Relaxed structures: BaSi2

A uniaxial stress strained BaSi2 along [11-20]. Positive strain is tensile. The atoms and the rest of the lattice relaxed, so that the only stress is the imposed one.

BaSi2 (P-3m1), relaxed in rMS-RPBEl (VASP):
{"group": "P-3m1", "cell": {"a": 4.057, "c": 5.414}, "sites": [["Ba", "1a", 0, 0, 0], ["Si", "2d", "1/3", "2/3", 0.4342]]}

BaSi2 (P-3m1), -0.8% uniaxial strain along [11-20], relaxed in PBEsol (our DFT code):
{"group": "C2/m", "cell": {"a": 7.007, "b": 4.003, "c": 5.207, "beta": 90.23}, "sites": [["Ba", "2a", 0, 0, 0], ["Si", "4i", 0.1663, 0.5, 0.5591]]}

BaSi2 (P-3m1), -0.8% uniaxial strain along [11-20], relaxed in r2SCAN+SOC (our DFT code):
{"group": "C2/m", "cell": {"a": 7.045, "b": 4.024, "c": 5.387, "beta": 90.25}, "sites": [["Ba", "2a", 0, 0, 0], ["Si", "4i", 0.1665, 0.5, 0.5643]]}

BaSi2 (P-3m1), -0.8% uniaxial strain along [11-20], relaxed in rMS-RPBEl (VASP):
{"group": "C2/m", "cell": {"a": 7.046, "b": 4.025, "c": 5.423, "beta": 90.27}, "sites": [["Ba", "2a", 0, 0, 0], ["Si", "4i", 0.1665, 0.5, 0.5658]]}

BaSi2 (P-3m1), -0.8% uniaxial strain along [11-20], relaxed in LDA (SIESTA):
{"group": "C2/m", "cell": {"a": 6.991, "b": 3.994, "c": 5.155, "beta": 90.24}, "sites": [["Ba", "2a", 0, 0, 0], ["Si", "4i", 0.1663, 0.5, 0.5598]]}

BaSi2 (P-3m1), -1.6% uniaxial strain along [11-20], relaxed in PBEsol (our DFT code):
{"group": "C2/m", "cell": {"a": 7.024, "b": 3.971, "c": 5.221, "beta": 90.47}, "sites": [["Ba", "2a", 0, 0, 0], ["Si", "4i", 0.166, 0.5, 0.5595]]}

BaSi2 (P-3m1), -1.6% uniaxial strain along [11-20], relaxed in r2SCAN+SOC (our DFT code):
{"group": "C2/m", "cell": {"a": 7.062, "b": 3.992, "c": 5.397, "beta": 90.51}, "sites": [["Ba", "2a", 0, 0, 0], ["Si", "4i", 0.1663, 0.5, 0.5643]]}

BaSi2 (P-3m1), -1.6% uniaxial strain along [11-20], relaxed in rMS-RPBEl (VASP):
{"group": "C2/m", "cell": {"a": 7.064, "b": 3.992, "c": 5.432, "beta": 90.54}, "sites": [["Ba", "2a", 0, 0, 0], ["Si", "4i", 0.1663, 0.5, 0.5657]]}

BaSi2 (P-3m1), -1.6% uniaxial strain along [11-20], relaxed in LDA (SIESTA):
{"group": "C2/m", "cell": {"a": 7.008, "b": 3.962, "c": 5.168, "beta": 90.49}, "sites": [["Ba", "2a", 0, 0, 0], ["Si", "4i", 0.166, 0.5, 0.5602]]}

BaSi2 (P-3m1), -2.4% uniaxial strain along [11-20], relaxed in r2SCAN (our DFT code):
{"group": "C2/m", "cell": {"a": 7.079, "b": 3.96, "c": 5.406, "beta": 90.77}, "sites": [["Ba", "2a", 0, 0, 0], ["Si", "4i", 0.166, 0.5, 0.5639]]}

BaSi2 (P-3m1), -2.4% uniaxial strain along [11-20], relaxed in PBEsol (our DFT code):
{"group": "C2/m", "cell": {"a": 7.042, "b": 3.939, "c": 5.235, "beta": 90.73}, "sites": [["Ba", "2a", 0, 0, 0], ["Si", "4i", 0.1657, 0.5, 0.5599]]}

BaSi2 (P-3m1), -2.4% uniaxial strain along [11-20], relaxed in r2SCAN+SOC (our DFT code):
{"group": "C2/m", "cell": {"a": 7.079, "b": 3.959, "c": 5.407, "beta": 90.78}, "sites": [["Ba", "2a", 0, 0, 0], ["Si", "4i", 0.1661, 0.5, 0.5644]]}

BaSi2 (P-3m1), -2.4% uniaxial strain along [11-20], relaxed in rMS-RPBEl (VASP):
{"group": "C2/m", "cell": {"a": 7.081, "b": 3.96, "c": 5.442, "beta": 90.82}, "sites": [["Ba", "2a", 0, 0, 0], ["Si", "4i", 0.1661, 0.5, 0.5657]]}

BaSi2 (P-3m1), -2.4% uniaxial strain along [11-20], relaxed in LDA (SIESTA):
{"group": "C2/m", "cell": {"a": 7.025, "b": 3.93, "c": 5.181, "beta": 90.74}, "sites": [["Ba", "2a", 0, 0, 0], ["Si", "4i", 0.1657, 0.5, 0.5606]]}

BaSi2 (P-3m1), -2.4% uniaxial strain along [11-20], other dimensions held, relaxed in r2SCAN (our DFT code):
{"group": "C2/m", "cell": {"a": 7.027, "b": 3.96, "c": 5.375, "beta": 90.0}, "sites": [["Ba", "2a", 0, 0, 0], ["Si", "4i", 0.1659, 0.5, 0.5631]]}

BaSi2 (P-3m1), -2.4% uniaxial strain along [11-20], other dimensions held, relaxed in PBEsol (our DFT code):
{"group": "C2/m", "cell": {"a": 6.99, "b": 3.939, "c": 5.195, "beta": 90.0}, "sites": [["Ba", "2a", 0, 0, 0], ["Si", "4i", 0.1657, 0.5, 0.5586]]}

BaSi2 (P-3m1), -2.4% uniaxial strain along [11-20], other dimensions held, relaxed in r2SCAN+SOC (our DFT code):
{"group": "C2/m", "cell": {"a": 7.026, "b": 3.959, "c": 5.378, "beta": 90.0}, "sites": [["Ba", "2a", 0, 0, 0], ["Si", "4i", 0.1659, 0.5, 0.5635]]}

BaSi2 (P-3m1), -2.4% uniaxial strain along [11-20], other dimensions held, relaxed in rMS-RPBEl (VASP):
{"group": "C2/m", "cell": {"a": 7.027, "b": 3.96, "c": 5.414, "beta": 90.0}, "sites": [["Ba", "2a", 0, 0, 0], ["Si", "4i", 0.1659, 0.5, 0.5651]]}

BaSi2 (P-3m1), -2.4% uniaxial strain along [11-20], other dimensions held, relaxed in LDA (SIESTA):
{"group": "C2/m", "cell": {"a": 6.974, "b": 3.93, "c": 5.141, "beta": 90.0}, "sites": [["Ba", "2a", 0, 0, 0], ["Si", "4i", 0.1657, 0.5, 0.5593]]}
